Relaxed structures: BeS

Biaxial strain was applied to BeS in the (110) plane. Positive strain is tensile. The atoms and the rest of the lattice relaxed, so that the only stress is the imposed one.

BeS (F-43m), relaxed in mBEEF (VASP):
{"group": "F-43m", "cell": {"a": 4.86}, "sites": [["Be", "4a", 0, 0, 0], ["S", "4d", 0.25, 0.25, 0.75]]}

BeS (F-43m), -2% biaxial strain in the (110) plane, relaxed in r2SCAN (VASP):
{"group": "Imm2", "cell": {"a": 3.377, "b": 3.48, "c": 4.775}, "sites": [["Be", "2a", 0, 0, 0.0017], ["S", "2b", 0, 0.5, 0.2483]]}

BeS (F-43m), -2% biaxial strain in the (110) plane, relaxed in PBEsol (VASP):
{"group": "Imm2", "cell": {"a": 3.355, "b": 3.46, "c": 4.744}, "sites": [["Be", "2a", 0, 0, 0.9979], ["S", "2b", 0, 0.5, 0.7521]]}

BeS (F-43m), -2% biaxial strain in the (110) plane, relaxed in mBEEF (VASP):
{"group": "Imm2", "cell": {"a": 3.367, "b": 3.469, "c": 4.762}, "sites": [["Be", "2a", 0, 0, 0.9984], ["S", "2b", 0, 0.5, 0.7516]]}

BeS (F-43m), -1% biaxial strain in the (110) plane, relaxed in r2SCAN (VASP):
{"group": "Imm2", "cell": {"a": 3.411, "b": 3.462, "c": 4.824}, "sites": [["Be", "2a", 0, 0, 0.0008], ["S", "2b", 0, 0.5, 0.2492]]}

BeS (F-43m), -1% biaxial strain in the (110) plane, relaxed in PBEsol (VASP):
{"group": "Imm2", "cell": {"a": 3.389, "b": 3.441, "c": 4.793}, "sites": [["Be", "2a", 0, 0, 0.999], ["S", "2b", 0, 0.5, 0.751]]}

BeS (F-43m), -1% biaxial strain in the (110) plane, relaxed in mBEEF (VASP):
{"group": "Imm2", "cell": {"a": 3.402, "b": 3.452, "c": 4.811}, "sites": [["Be", "2a", 0, 0, 0.9993], ["S", "2b", 0, 0.5, 0.7507]]}

BeS (F-43m), +1% biaxial strain in the (110) plane, relaxed in r2SCAN (VASP):
{"group": "Imm2", "cell": {"a": 3.43, "b": 3.48, "c": 4.922}, "sites": [["Be", "2a", 0, 0, 0.9994], ["S", "2b", 0, 0.5, 0.7506]]}

BeS (F-43m), +1% biaxial strain in the (110) plane, relaxed in PBEsol (VASP):
{"group": "Imm2", "cell": {"a": 3.407, "b": 3.457, "c": 4.89}, "sites": [["Be", "2a", 0, 0, 0.9992], ["S", "2b", 0, 0.5, 0.7508]]}

BeS (F-43m), +1% biaxial strain in the (110) plane, relaxed in mBEEF (VASP):
{"group": "Imm2", "cell": {"a": 3.422, "b": 3.471, "c": 4.908}, "sites": [["Be", "2a", 0, 0, 0.9994], ["S", "2b", 0, 0.5, 0.7506]]}

BeS (F-43m), +2% biaxial strain in the (110) plane, relaxed in r2SCAN (VASP):
{"group": "Imm2", "cell": {"a": 3.417, "b": 3.515, "c": 4.97}, "sites": [["Be", "2a", 0, 0, 0.9989], ["S", "2b", 0, 0.5, 0.7511]]}

BeS (F-43m), +2% biaxial strain in the (110) plane, relaxed in PBEsol (VASP):
{"group": "Imm2", "cell": {"a": 3.393, "b": 3.492, "c": 4.938}, "sites": [["Be", "2a", 0, 0, 0.9986], ["S", "2b", 0, 0.5, 0.7514]]}

BeS (F-43m), +2% biaxial strain in the (110) plane, relaxed in mBEEF (VASP):
{"group": "Imm2", "cell": {"a": 3.409, "b": 3.505, "c": 4.957}, "sites": [["Be", "2a", 0, 0, 0.001], ["S", "2b", 0, 0.5, 0.249]]}

BeS (F-43m), +2% biaxial strain in the (110) plane, other dimensions held, relaxed in r2SCAN (VASP):
{"group": "Imm2", "cell": {"a": 3.446, "b": 3.515, "c": 4.97}, "sites": [["Be", "2a", 0, 0, 0.9992], ["S", "2b", 0, 0.5, 0.7508]]}

BeS (F-43m), +2% biaxial strain in the (110) plane, other dimensions held, relaxed in PBEsol (VASP):
{"group": "Imm2", "cell": {"a": 3.423, "b": 3.492, "c": 4.938}, "sites": [["Be", "2a", 0, 0, 0.999], ["S", "2b", 0, 0.5, 0.751]]}

BeS (F-43m), +2% biaxial strain in the (110) plane, other dimensions held, relaxed in mBEEF (VASP):
{"group": "Imm2", "cell": {"a": 3.436, "b": 3.505, "c": 4.957}, "sites": [["Be", "2a", 0, 0, 0.0007], ["S", "2b", 0, 0.5, 0.2493]]}
